Computed properties of Ti3W2Al (P4/mmm)

Ti3W2Al was modelled from V3W2Al (P4/mmm) by replacing V by Ti.

We optimised the atoms and lattice with plane-wave r2SCAN, keeping the symmetry. For comparison we relaxed it with the hybrid HSE06.

Computing times, on virtual CPUs of a shared AMD EPYC server
Method | k-points | One run
r2SCAN | 12×12×4 | 40 s on 1 CPU
r2SCAN+SOC | 12×12×4 | 95 s on 4 CPUs
HSE06 | 10×10×3 | 29 s on 4 CPUs
HISS | 10×10×3 | 38 s on 4 CPUs
One run is the wall time to compute the 6-atom cell from scratch, at fixed geometry with those k-points, plus any analysis of its bands, orbitals and charges, which differs between methods.

The plasma energy is the unscreened one, from the bands' slopes on the Fermi surface, which was sampled on a fine grid of its own, and not on the k-mesh. It is not the plasmon's energy, which is shifted by transitions between bands. Among metals that have been measured, Drude fits to optical data mostly come within 10% of such values for simple and noble metals. They are up to about 40% lower for transition metals and their compounds, and lower still for strongly correlated ones. The mean over directions is a root mean square, and can be far from the value in any one direction: here the values in the basal plane and along c differ by a factor of up to 2.7. Spin-orbit coupling can matter with W: in tests on metals with 5d elements, it lowered the plasma energy by 5% typically and 17% at most. The resistivity is only the part that phonons cause in a perfect, ordered crystal, by the Boltzmann equation with harmonic phonons and no thermal expansion. In tests, half of 74 compounds measured 1.1 to 2 times r2SCAN's value, or 1.2 to 2.1 times PBEsol's, in part from their defects. A quarter measured more, carbides often several times as much, and a few about a third less than was computed. Spin-orbit coupling is left out, and can matter with W: in tests with Ta, W, Re, Ir and Pt, leaving it out put the resistivity 4 to 36% low. The mean over directions is the inverse of the mean conductivity, and is near a polycrystal's value. HSE06 tends to make a metal's bands too wide and its moments too large, so a GGA is often nearer to measurement.

Property | r2SCAN | HSE06
Formation energy (eV/atom) | −0.153 | −0.132
Volume per atom (Å³) | 16.06 | 16.06
Resistivity from phonons at 300 K (mean over directions), in μΩ cm | 28.3 | n/a
Drude plasma energy (mean over directions), in eV | 5.08 | n/a

It has no band gap in r2SCAN, and the states at the Fermi level are mainly Ti d and W d. It has none in HSE06 or HISS either.

At 0 K, r2SCAN finds no imaginary vibration in a supercell of 192 atoms.

The crystal is tetragonal (P4/mmm). Its primitive cell in POSCAR format:
Ti3W2Al
1.0
3.2292 0 0
0 3.2292 0
0 0 9.2416
Al Ti W
1 3 2
Direct
0.5 0.5 0.5
0 0 0
0 0 0.3242
0 0 0.6758
0.5 0.5 0.1717
0.5 0.5 0.8283